Relaxed structures: Ba2ZrGeO6

In Ba2ZrGeO6, every Zr atom was replaced by Ti or Hf. Each began in the structure of Ba2ZrGeO6, and the atoms and the lattice relaxed within its symmetry.

Ba2ZrGeO6 (P4/mmm), relaxed in HSE06 (VASP):
{"group": "P4/mmm", "cell": {"a": 5.653, "c": 4.136}, "sites": [["Ba", "2e", 0, 0.5, 0.5], ["Ge", "1a", 0, 0, 0], ["O", "1b", 0, 0, 0.5], ["O", "1d", 0.5, 0.5, 0.5], ["O", "4j", 0.2379, 0.2379, 0], ["Zr", "1c", 0.5, 0.5, 0]]}

Ba2ZrGeO6 (P4/mmm), relaxed in PBEsol (VASP):
{"group": "P4/mmm", "cell": {"a": 5.649, "c": 4.128}, "sites": [["Ba", "2e", 0, 0.5, 0.5], ["Ge", "1a", 0, 0, 0], ["O", "1b", 0, 0, 0.5], ["O", "1d", 0.5, 0.5, 0.5], ["O", "4j", 0.2386, 0.2386, 0], ["Zr", "1c", 0.5, 0.5, 0]]}

Ba2ZrGeO6 (P4/mmm), relaxed in r2SCAN (VASP):
{"group": "P4/mmm", "cell": {"a": 5.675, "c": 4.146}, "sites": [["Ba", "2e", 0, 0.5, 0.5], ["Ge", "1a", 0, 0, 0], ["O", "1b", 0, 0, 0.5], ["O", "1d", 0.5, 0.5, 0.5], ["O", "4j", 0.2379, 0.2379, 0], ["Zr", "1c", 0.5, 0.5, 0]]}

Ba2ZrGeO6 (P4/mmm), relaxed in LDA (GPAW):
{"group": "P4/mmm", "cell": {"a": 5.61, "c": 4.084}, "sites": [["Ba", "2e", 0, 0.5, 0.5], ["Ge", "1a", 0, 0, 0], ["O", "1b", 0, 0, 0.5], ["O", "1d", 0.5, 0.5, 0.5], ["O", "4j", 0.2393, 0.2393, 0], ["Zr", "1c", 0.5, 0.5, 0]]}

Ba2ZrGeO6 (P4/mmm), relaxed in revTPSS (VASP):
{"group": "P4/mmm", "cell": {"a": 5.672, "c": 4.145}, "sites": [["Ba", "2e", 0, 0.5, 0.5], ["Ge", "1a", 0, 0, 0], ["O", "1b", 0, 0, 0.5], ["O", "1d", 0.5, 0.5, 0.5], ["O", "4j", 0.2381, 0.2381, 0], ["Zr", "1c", 0.5, 0.5, 0]]}

Ba2ZrGeO6 (P4/mmm), relaxed in MS1 (VASP):
{"group": "P4/mmm", "cell": {"a": 5.689, "c": 4.158}, "sites": [["Ba", "2e", 0, 0.5, 0.5], ["Ge", "1a", 0, 0, 0], ["O", "1b", 0, 0, 0.5], ["O", "1d", 0.5, 0.5, 0.5], ["O", "4j", 0.2381, 0.2381, 0], ["Zr", "1c", 0.5, 0.5, 0]]}

Ba2ZrGeO6 (P4/mmm), relaxed in vdW-DF-C09 (SIESTA):
{"group": "P4/mmm", "cell": {"a": 5.688, "c": 4.136}, "sites": [["Ba", "2e", 0, 0.5, 0.5], ["Ge", "1a", 0, 0, 0], ["O", "1b", 0, 0, 0.5], ["O", "1d", 0.5, 0.5, 0.5], ["O", "4j", 0.2401, 0.2401, 0], ["Zr", "1c", 0.5, 0.5, 0]]}

Ba2TiGeO6 (P4/mmm), relaxed in PBEsol (VASP):
{"group": "P4/mmm", "cell": {"a": 5.547, "c": 3.965}, "sites": [["Ba", "2e", 0, 0.5, 0.5], ["Ge", "1a", 0, 0, 0], ["O", "1b", 0, 0, 0.5], ["O", "1d", 0.5, 0.5, 0.5], ["O", "4j", 0.2466, 0.2466, 0], ["Ti", "1c", 0.5, 0.5, 0]]}

Ba2TiGeO6 (P4/mmm), relaxed in r2SCAN (VASP):
{"group": "P4/mmm", "cell": {"a": 5.575, "c": 3.983}, "sites": [["Ba", "2e", 0, 0.5, 0.5], ["Ge", "1a", 0, 0, 0], ["O", "1b", 0, 0, 0.5], ["O", "1d", 0.5, 0.5, 0.5], ["O", "4j", 0.2458, 0.2458, 0], ["Ti", "1c", 0.5, 0.5, 0]]}

Ba2TiGeO6 (P4/mmm), relaxed in LDA (GPAW):
{"group": "P4/mmm", "cell": {"a": 5.514, "c": 3.938}, "sites": [["Ba", "2e", 0, 0.5, 0.5], ["Ge", "1a", 0, 0, 0], ["O", "1b", 0, 0, 0.5], ["O", "1d", 0.5, 0.5, 0.5], ["O", "4j", 0.2466, 0.2466, 0], ["Ti", "1c", 0.5, 0.5, 0]]}

Ba2TiGeO6 (P4/mmm), relaxed in MS1 (VASP):
{"group": "P4/mmm", "cell": {"a": 5.595, "c": 4.0}, "sites": [["Ba", "2e", 0, 0.5, 0.5], ["Ge", "1a", 0, 0, 0], ["O", "1b", 0, 0, 0.5], ["O", "1d", 0.5, 0.5, 0.5], ["O", "4j", 0.246, 0.246, 0], ["Ti", "1c", 0.5, 0.5, 0]]}

Ba2TiGeO6 (P4/mmm), relaxed in vdW-DF-C09 (SIESTA):
{"group": "P4/mmm", "cell": {"a": 5.583, "c": 3.984}, "sites": [["Ba", "2e", 0, 0.5, 0.5], ["Ge", "1a", 0, 0, 0], ["O", "1b", 0, 0, 0.5], ["O", "1d", 0.5, 0.5, 0.5], ["O", "4j", 0.2481, 0.2481, 0], ["Ti", "1c", 0.5, 0.5, 0]]}

Ba2HfGeO6 (P4/mmm), unstable to distortion according to a learned potential, relaxed in HSE06 (VASP):
{"group": "P4/mmm", "cell": {"a": 5.634, "c": 4.11}, "sites": [["Ba", "2e", 0, 0.5, 0.5], ["Ge", "1a", 0, 0, 0], ["Hf", "1c", 0.5, 0.5, 0], ["O", "1b", 0, 0, 0.5], ["O", "1d", 0.5, 0.5, 0.5], ["O", "4j", 0.2393, 0.2393, 0]]}

Ba2HfGeO6 (P4/mmm), unstable to distortion according to a learned potential, relaxed in PBEsol (VASP):
{"group": "P4/mmm", "cell": {"a": 5.63, "c": 4.102}, "sites": [["Ba", "2e", 0, 0.5, 0.5], ["Ge", "1a", 0, 0, 0], ["Hf", "1c", 0.5, 0.5, 0], ["O", "1b", 0, 0, 0.5], ["O", "1d", 0.5, 0.5, 0.5], ["O", "4j", 0.24, 0.24, 0]]}

Ba2HfGeO6 (P4/mmm), unstable to distortion according to a learned potential, relaxed in r2SCAN (VASP):
{"group": "P4/mmm", "cell": {"a": 5.652, "c": 4.114}, "sites": [["Ba", "2e", 0, 0.5, 0.5], ["Ge", "1a", 0, 0, 0], ["Hf", "1c", 0.5, 0.5, 0], ["O", "1b", 0, 0, 0.5], ["O", "1d", 0.5, 0.5, 0.5], ["O", "4j", 0.2396, 0.2396, 0]]}

Ba2HfGeO6 (P4/mmm), unstable to distortion according to a learned potential, relaxed in LDA (GPAW):
{"group": "P4/mmm", "cell": {"a": 5.603, "c": 4.075}, "sites": [["Ba", "2e", 0, 0.5, 0.5], ["Ge", "1a", 0, 0, 0], ["Hf", "1c", 0.5, 0.5, 0], ["O", "1b", 0, 0, 0.5], ["O", "1d", 0.5, 0.5, 0.5], ["O", "4j", 0.2397, 0.2397, 0]]}

Ba2HfGeO6 (P4/mmm), unstable to distortion according to a learned potential, relaxed in revTPSS (VASP):
{"group": "P4/mmm", "cell": {"a": 5.652, "c": 4.116}, "sites": [["Ba", "2e", 0, 0.5, 0.5], ["Ge", "1a", 0, 0, 0], ["Hf", "1c", 0.5, 0.5, 0], ["O", "1b", 0, 0, 0.5], ["O", "1d", 0.5, 0.5, 0.5], ["O", "4j", 0.2396, 0.2396, 0]]}

Ba2HfGeO6 (P4/mmm), unstable to distortion according to a learned potential, relaxed in MS1 (VASP):
{"group": "P4/mmm", "cell": {"a": 5.667, "c": 4.126}, "sites": [["Ba", "2e", 0, 0.5, 0.5], ["Ge", "1a", 0, 0, 0], ["Hf", "1c", 0.5, 0.5, 0], ["O", "1b", 0, 0, 0.5], ["O", "1d", 0.5, 0.5, 0.5], ["O", "4j", 0.24, 0.24, 0]]}

Ba2HfGeO6 (P4/mmm), unstable to distortion according to a learned potential, relaxed in vdW-DF-C09 (SIESTA):
{"group": "P4/mmm", "cell": {"a": 5.673, "c": 4.115}, "sites": [["Ba", "2e", 0, 0.5, 0.5], ["Ge", "1a", 0, 0, 0], ["Hf", "1c", 0.5, 0.5, 0], ["O", "1b", 0, 0, 0.5], ["O", "1d", 0.5, 0.5, 0.5], ["O", "4j", 0.2413, 0.2413, 0]]}

Ba2TiGeO6 (P4/mmm), held on the lattice of Ba2ZrGeO6, relaxed in HSE06 (VASP):
{"group": "P4/mmm", "cell": {"a": 5.655, "c": 4.137}, "sites": [["Ba", "2e", 0, 0.5, 0.5], ["Ge", "1a", 0, 0, 0], ["O", "1b", 0, 0, 0.5], ["O", "1d", 0.5, 0.5, 0.5], ["O", "4j", 0.2465, 0.2465, 0], ["Ti", "1c", 0.5, 0.5, 0]]}

Ba2TiGeO6 (P4/mmm), held on the lattice of Ba2ZrGeO6, relaxed in PBEsol (VASP):
{"group": "P4/mmm", "cell": {"a": 5.649, "c": 4.128}, "sites": [["Ba", "2e", 0, 0.5, 0.5], ["Ge", "1a", 0, 0, 0], ["O", "1b", 0, 0, 0.5], ["O", "1d", 0.5, 0.5, 0.5], ["O", "4j", 0.2469, 0.2469, 0], ["Ti", "1c", 0.5, 0.5, 0]]}

Ba2TiGeO6 (P4/mmm), held on the lattice of Ba2ZrGeO6, relaxed in r2SCAN (VASP):
{"group": "P4/mmm", "cell": {"a": 5.675, "c": 4.146}, "sites": [["Ba", "2e", 0, 0.5, 0.5], ["Ge", "1a", 0, 0, 0], ["O", "1b", 0, 0, 0.5], ["O", "1d", 0.5, 0.5, 0.5], ["O", "4j", 0.246, 0.246, 0], ["Ti", "1c", 0.5, 0.5, 0]]}

Ba2TiGeO6 (P4/mmm), held on the lattice of Ba2ZrGeO6, relaxed in LDA (GPAW):
{"group": "P4/mmm", "cell": {"a": 5.61, "c": 4.084}, "sites": [["Ba", "2e", 0, 0.5, 0.5], ["Ge", "1a", 0, 0, 0], ["O", "1b", 0, 0, 0.5], ["O", "1d", 0.5, 0.5, 0.5], ["O", "4j", 0.2468, 0.2468, 0], ["Ti", "1c", 0.5, 0.5, 0]]}

Ba2TiGeO6 (P4/mmm), held on the lattice of Ba2ZrGeO6, relaxed in MS1 (VASP):
{"group": "P4/mmm", "cell": {"a": 5.69, "c": 4.158}, "sites": [["Ba", "2e", 0, 0.5, 0.5], ["Ge", "1a", 0, 0, 0], ["O", "1b", 0, 0, 0.5], ["O", "1d", 0.5, 0.5, 0.5], ["O", "4j", 0.2465, 0.2465, 0], ["Ti", "1c", 0.5, 0.5, 0]]}

Ba2TiGeO6 (P4/mmm), held on the lattice of Ba2ZrGeO6, relaxed in vdW-DF-C09 (SIESTA):
{"group": "P4/mmm", "cell": {"a": 5.688, "c": 4.137}, "sites": [["Ba", "2e", 0, 0.5, 0.5], ["Ge", "1a", 0, 0, 0], ["O", "1b", 0, 0, 0.5], ["O", "1d", 0.5, 0.5, 0.5], ["O", "4j", 0.2488, 0.2488, 0], ["Ti", "1c", 0.5, 0.5, 0]]}
